Relaxed structures: AlBN2

In AlBN2, every Al atom was replaced by In or Sb. Each began in the structure of AlBN2, and the atoms and the lattice relaxed within its symmetry.

InBN2 (P-4m2), relaxed in SCAN (VASP):
{"group": "P-4m2", "cell": {"a": 2.926, "c": 4.657}, "sites": [["B", "1c", 0.5, 0.5, 0.5], ["In", "1a", 0, 0, 0], ["N", "2g", 0, 0.5, 0.6732]]}

SbBN2 (P-4m2), unstable to distortion according to a learned potential, relaxed in PBEsol (VASP):
{"group": "P-4m2", "cell": {"a": 2.824, "c": 5.178}, "sites": [["B", "1c", 0.5, 0.5, 0.5], ["N", "2g", 0, 0.5, 0.6512], ["Sb", "1a", 0, 0, 0]]}

SbBN2 (P-4m2), unstable to distortion according to a learned potential, relaxed in PBE (Quantum ESPRESSO) (doubtful: it relaxed to a cell whose proportions differ from the given one's by over 8%):
{"group": "P-4m2", "cell": {"a": 2.767, "c": 5.721}, "sites": [["B", "1c", 0.5, 0.5, 0.5], ["N", "2g", 0, 0.5, 0.6387], ["Sb", "1a", 0, 0, 0]]}

SbBN2 (P-4m2), unstable to distortion according to a learned potential, relaxed in SCAN (VASP):
{"group": "P-4m2", "cell": {"a": 2.826, "c": 5.198}, "sites": [["B", "1c", 0.5, 0.5, 0.5], ["N", "2g", 0, 0.5, 0.6514], ["Sb", "1a", 0, 0, 0]]}

SbBN2 (P-4m2), held on the lattice of AlBN2, relaxed in PBE (Quantum ESPRESSO):
{"group": "P-4m2", "cell": {"a": 2.814, "c": 4.146}, "sites": [["B", "1c", 0.5, 0.5, 0.5], ["N", "2g", 0, 0.5, 0.6378], ["Sb", "1a", 0, 0, 0]]}

SbBN2 (P-4m2), held on the lattice of AlBN2, relaxed in SCAN (VASP):
{"group": "P-4m2", "cell": {"a": 2.797, "c": 4.106}, "sites": [["B", "1c", 0.5, 0.5, 0.5], ["N", "2g", 0, 0.5, 0.6388], ["Sb", "1a", 0, 0, 0]]}
